Relaxed structures: Cs3PtH5

In Cs3PtH5, one Pt atom in 4 was replaced by Li, Ag or Au. All runs used one cell of 36 atoms, in which the atoms and the lattice relaxed.

Cs3PtH5 (P4/mbm), relaxed in r2SCAN (VASP):
{"group": "P4/mbm", "cell": {"a": 8.145, "c": 6.251}, "sites": [["Cs", "2a", 0, 0, 0], ["Cs", "4h", 0.184, 0.684, 0.5], ["H", "2b", 0, 0, 0.5], ["H", "8k", 0.1027, 0.3973, 0.1845], ["Pt", "2d", 0, 0.5, 0]]}

Cs3PtH5 (P4/mbm), relaxed in PBEsol (VASP):
{"group": "P4/mbm", "cell": {"a": 8.008, "c": 6.138}, "sites": [["Cs", "2a", 0, 0, 0], ["Cs", "4h", 0.1838, 0.6838, 0.5], ["H", "2b", 0, 0, 0.5], ["H", "8k", 0.1047, 0.3953, 0.1878], ["Pt", "2d", 0, 0.5, 0]]}

Li substituting for Pt in Cs3PtH5 (P4/mbm), 1 in 4, spin-polarized, relaxed in r2SCAN (VASP):
{"group": "Immm", "cell": {"a": 11.369, "b": 11.663, "c": 12.716}, "sites": [["Cs", "8l", 0, 0.3192, 0.2472], ["Cs", "8m", 0.1832, 0, 0.2478], ["Cs", "8n", 0.2475, 0.262, 0.5], ["H", "8k", 0.25, 0.25, 0.25], ["H", "8l", 0, 0.1016, 0.0906], ["H", "8l", 0, 0.1099, 0.4006], ["H", "8m", 0.1037, 0.5, 0.409], ["H", "8m", 0.1042, 0.5, 0.0906], ["Li", "2c", 0, 0, 0.5], ["Pt", "2a", 0, 0, 0], ["Pt", "2b", 0, 0.5, 0.5], ["Pt", "2d", 0, 0.5, 0]]}

Li substituting for Pt in Cs3PtH5 (P4/mbm), 1 in 4, spin-polarized, relaxed in PBEsol (VASP):
{"group": "Immm", "cell": {"a": 11.164, "b": 11.463, "c": 12.478}, "sites": [["Cs", "8l", 0, 0.3192, 0.2457], ["Cs", "8m", 0.1823, 0, 0.2489], ["Cs", "8n", 0.2442, 0.2634, 0.5], ["H", "8k", 0.25, 0.25, 0.25], ["H", "8l", 0, 0.1036, 0.0922], ["H", "8l", 0, 0.1121, 0.3993], ["H", "8m", 0.1057, 0.5, 0.4072], ["H", "8m", 0.1065, 0.5, 0.0921], ["Li", "2c", 0, 0, 0.5], ["Pt", "2a", 0, 0, 0], ["Pt", "2b", 0, 0.5, 0.5], ["Pt", "2d", 0, 0.5, 0]]}

Ag substituting for Pt in Cs3PtH5 (P4/mbm), 1 in 4, spin-polarized, relaxed in r2SCAN (VASP):
{"group": "Immm", "cell": {"a": 11.362, "b": 11.644, "c": 12.721}, "sites": [["Ag", "2c", 0, 0, 0.5], ["Cs", "8l", 0, 0.3201, 0.2462], ["Cs", "8m", 0.1828, 0, 0.2474], ["Cs", "8n", 0.2468, 0.259, 0.5], ["H", "8k", 0.25, 0.25, 0.25], ["H", "8l", 0, 0.1018, 0.0906], ["H", "8l", 0, 0.1079, 0.4016], ["H", "8m", 0.1038, 0.5, 0.409], ["H", "8m", 0.1045, 0.5, 0.0904], ["Pt", "2a", 0, 0, 0], ["Pt", "2b", 0, 0.5, 0.5], ["Pt", "2d", 0, 0.5, 0]]}

Ag substituting for Pt in Cs3PtH5 (P4/mbm), 1 in 4, spin-polarized, relaxed in PBEsol (VASP):
{"group": "Immm", "cell": {"a": 11.161, "b": 11.448, "c": 12.5}, "sites": [["Ag", "2c", 0, 0, 0.5], ["Cs", "8l", 0, 0.3205, 0.2459], ["Cs", "8m", 0.1825, 0, 0.2474], ["Cs", "8n", 0.2463, 0.2597, 0.5], ["H", "8k", 0.25, 0.25, 0.25], ["H", "8l", 0, 0.1038, 0.0921], ["H", "8l", 0, 0.1087, 0.4005], ["H", "8m", 0.1058, 0.5, 0.4074], ["H", "8m", 0.1066, 0.5, 0.0919], ["Pt", "2a", 0, 0, 0], ["Pt", "2b", 0, 0.5, 0.5], ["Pt", "2d", 0, 0.5, 0]]}

Au substituting for Pt in Cs3PtH5 (P4/mbm), 1 in 4, spin-polarized, relaxed in r2SCAN (VASP):
{"group": "Immm", "cell": {"a": 11.591, "b": 11.896, "c": 12.383}, "sites": [["Au", "2d", 0, 0.5, 0], ["Cs", "8l", 0, 0.3109, 0.2582], ["Cs", "8m", 0.1864, 0, 0.2592], ["Cs", "8n", 0.2428, 0.2262, 0], ["H", "8k", 0.25, 0.25, 0.25], ["H", "8l", 0, 0.0988, 0.0939], ["H", "8l", 0, 0.0996, 0.4071], ["H", "8m", 0.1, 0.5, 0.0923], ["H", "8m", 0.102, 0.5, 0.4067], ["Pt", "2a", 0, 0, 0], ["Pt", "2b", 0, 0.5, 0.5], ["Pt", "2c", 0, 0, 0.5]]}

Au substituting for Pt in Cs3PtH5 (P4/mbm), 1 in 4, spin-polarized, relaxed in PBEsol (VASP):
{"group": "Immm", "cell": {"a": 11.439, "b": 11.715, "c": 12.13}, "sites": [["Au", "2d", 0, 0.5, 0], ["Cs", "8l", 0, 0.3106, 0.2596], ["Cs", "8m", 0.1865, 0, 0.2618], ["Cs", "8n", 0.2415, 0.2213, 0], ["H", "8k", 0.25, 0.25, 0.25], ["H", "8l", 0, 0.1006, 0.0959], ["H", "8l", 0, 0.1015, 0.4054], ["H", "8m", 0.1015, 0.5, 0.0946], ["H", "8m", 0.1036, 0.5, 0.4048], ["Pt", "2a", 0, 0, 0], ["Pt", "2b", 0, 0.5, 0.5], ["Pt", "2c", 0, 0, 0.5]]}
